Computed properties of Zr3Ti2VNi2 (C2)

Zr3Ti2VNi2 was derived from Ti5VPd2 (P-4m2) by replacing 60% of the Ti by Zr in an ordered pattern, then replacing Pd by Ni.

Method
The geometry is from r2SCAN (VASP, 500 eV cutoff) under symmetry constraints. Values from PBEsol (VASP), the machine-learned potential PET-OMat-S and SG4 (VASP) follow a separate relaxation.

Computing times, on virtual CPUs of a shared Intel Xeon server
Method | k-points | One run
r2SCAN (VASP) | 7×7×7 | not given
PBEsol (VASP) | 7×7×7 | not given
SG4 (VASP) | 7×7×7 | not given
PET-OMat-S | n/a | under 1 s on 1 CPU
PBEsol+DMFT (w2dynamics) | 8×8×8 | 7.5 min on 16 CPUs
One run is the wall time to compute the 8-atom cell from scratch, at fixed geometry with those k-points, plus any analysis of its bands, orbitals and charges, which differs between methods. DMFT's k-points and times are for primitive cells, which can have fewer atoms, and one run covers its bands and all the iterations of its loop.

The properties listed below are for a state with no moment on Ni. SG4 is a GGA for solids, built on the semiclassical atom's expansion to fourth order. The density of states is a broadened average over interpolated bands, and can be 20% or more from the value at the Fermi level itself.

Properties
Formation energy (eV/atom): r2SCAN gives −0.048, PBEsol gives −0.085, PET-OMat-S gives −0.069
Volume per atom (Å³): r2SCAN gives 16.74, PBEsol gives 16.24, PET-OMat-S gives 16.91, SG4 gives 16.32
Bulk modulus (GPa): PET-OMat-S gives 113
Density of states at E_F (states/eV per atom): r2SCAN gives 1.14, PBEsol gives 1.27, SG4 gives 1.25

It has no band gap in r2SCAN, and the states at the Fermi level are mainly Ti d, Zr d and V d. Dynamical mean-field theory (PBEsol+DMFT in w2dynamics; U = 8.5 eV and J = 0.93 eV on Ni d; U = 3.7 eV and J = 0.57 eV on Ti d; U = 4.9 eV and J = 0.64 eV on V d) describes the paramagnet at 600 K. Such results depend on U and J. The paramagnet is a Fermi liquid. It has a mass enhancement of 1.3 and unscreened d moments of up to 0.8 μB.

Stability
At 0 K, PET-OMat-S finds a vibration that is very soft or unstable.

Structure
data_Zr3Ti2VNi2
_symmetry_space_group_name_H-M 'C2'
_symmetry_Int_Tables_number 5
_cell_length_a 7.302
_cell_length_b 7.27
_cell_length_c 5.046
_cell_angle_alpha 90
_cell_angle_beta 91.69
_cell_angle_gamma 90
loop_
_atom_site_label
_atom_site_fract_x
_atom_site_fract_y
_atom_site_fract_z
Zr1 0 0.9934 0
Zr2 0.1317 0.3768 0.2646
Ti1 0.3797 0.1303 0.2547
V1 0 0.9954 0.5
Ni1 0.2498 0.7486 0.2486